Relaxed structures: HfRh2Ag

One point defect at a time was put into HfRh2Ag: Ag vacancy; Hf-on-Ag antisite. The perfect cell has 32 atoms. Its lattice was held, and the atoms relaxed.

HfRh2Ag (P4/mmm), relaxed in r2SCAN:
{"group": "P4/mmm", "cell": {"a": 4.125, "c": 3.705}, "sites": [["Ag", "1c", 0.5, 0.5, 0], ["Hf", "1a", 0, 0, 0], ["Rh", "2e", 0, 0.5, 0.5]]}

HfRh2Ag (P4/mmm), relaxed in PBEsol:
{"group": "P4/mmm", "cell": {"a": 4.082, "c": 3.713}, "sites": [["Ag", "1c", 0.5, 0.5, 0], ["Hf", "1a", 0, 0, 0], ["Rh", "2e", 0, 0.5, 0.5]]}

HfRh2Ag (P4/mmm), relaxed in r2SCAN+SOC:
{"group": "P4/mmm", "cell": {"a": 4.123, "c": 3.707}, "sites": [["Ag", "1c", 0.5, 0.5, 0], ["Hf", "1a", 0, 0, 0], ["Rh", "2e", 0, 0.5, 0.5]]}

A neutral Ag vacancy in HfRh2Ag (P4/mmm), 32-atom cell, relaxed in r2SCAN:
{"group": "I4/mmm", "cell": {"a": 8.25, "c": 14.821}, "sites": [["Ag", "2a", 0, 0, 0], ["Ag", "4c", 0, 0.5, 0], ["Ag", "4d", 0, 0.5, 0.25], ["Ag", "4e", 0, 0, 0.2482], ["Hf", "8f", 0.25, 0.25, 0.25], ["Hf", "8h", 0.2404, 0.2404, 0.5], ["Rh", "16n", 0, 0.2451, 0.3757], ["Rh", "16n", 0, 0.2507, 0.1238]]}

A neutral Ag vacancy in HfRh2Ag (P4/mmm), 32-atom cell, relaxed in PBEsol:
{"group": "I4/mmm", "cell": {"a": 8.164, "c": 14.853}, "sites": [["Ag", "2b", 0, 0, 0.5], ["Ag", "4c", 0, 0.5, 0], ["Ag", "4d", 0, 0.5, 0.25], ["Ag", "4e", 0, 0, 0.2517], ["Hf", "8f", 0.25, 0.25, 0.25], ["Hf", "8h", 0.2408, 0.2408, 0], ["Rh", "16n", 0, 0.2454, 0.1245], ["Rh", "16n", 0, 0.2506, 0.3762]]}

A neutral Ag vacancy in HfRh2Ag (P4/mmm), 32-atom cell, relaxed in r2SCAN+SOC:
{"group": "I4/mmm", "cell": {"a": 8.246, "c": 14.827}, "sites": [["Ag", "2a", 0, 0, 0], ["Ag", "4c", 0, 0.5, 0], ["Ag", "4d", 0, 0.5, 0.25], ["Ag", "4e", 0, 0, 0.2483], ["Hf", "8f", 0.25, 0.25, 0.25], ["Hf", "8h", 0.2405, 0.2405, 0.5], ["Rh", "16n", 0, 0.2451, 0.3757], ["Rh", "16n", 0, 0.2506, 0.1238]]}

A neutral Hf-on-Ag antisite in HfRh2Ag (P4/mmm), 32-atom cell, relaxed in r2SCAN:
{"group": "I4/mmm", "cell": {"a": 8.25, "c": 14.821}, "sites": [["Ag", "2a", 0, 0, 0], ["Ag", "4c", 0, 0.5, 0], ["Ag", "4d", 0, 0.5, 0.25], ["Ag", "4e", 0, 0, 0.2546], ["Hf", "2b", 0, 0, 0.5], ["Hf", "8f", 0.25, 0.25, 0.25], ["Hf", "8h", 0.2384, 0.2384, 0], ["Rh", "16n", 0, 0.2484, 0.1272], ["Rh", "16n", 0, 0.2517, 0.3801]]}

A neutral Hf-on-Ag antisite in HfRh2Ag (P4/mmm), 32-atom cell, relaxed in PBEsol:
{"group": "I4/mmm", "cell": {"a": 8.164, "c": 14.853}, "sites": [["Ag", "2b", 0, 0, 0.5], ["Ag", "4c", 0, 0.5, 0], ["Ag", "4d", 0, 0.5, 0.25], ["Ag", "4e", 0, 0, 0.2457], ["Hf", "2a", 0, 0, 0], ["Hf", "8f", 0.25, 0.25, 0.25], ["Hf", "8h", 0.2387, 0.2387, 0.5], ["Rh", "16n", 0, 0.2486, 0.3729], ["Rh", "16n", 0, 0.2519, 0.1204]]}

A neutral Hf-on-Ag antisite in HfRh2Ag (P4/mmm), 32-atom cell, relaxed in r2SCAN+SOC:
{"group": "I4/mmm", "cell": {"a": 8.246, "c": 14.827}, "sites": [["Ag", "2a", 0, 0, 0], ["Ag", "4c", 0, 0.5, 0], ["Ag", "4d", 0, 0.5, 0.25], ["Ag", "4e", 0, 0, 0.2546], ["Hf", "2b", 0, 0, 0.5], ["Hf", "8f", 0.25, 0.25, 0.25], ["Hf", "8h", 0.2384, 0.2384, 0], ["Rh", "16n", 0, 0.2484, 0.1272], ["Rh", "16n", 0, 0.2516, 0.3801]]}
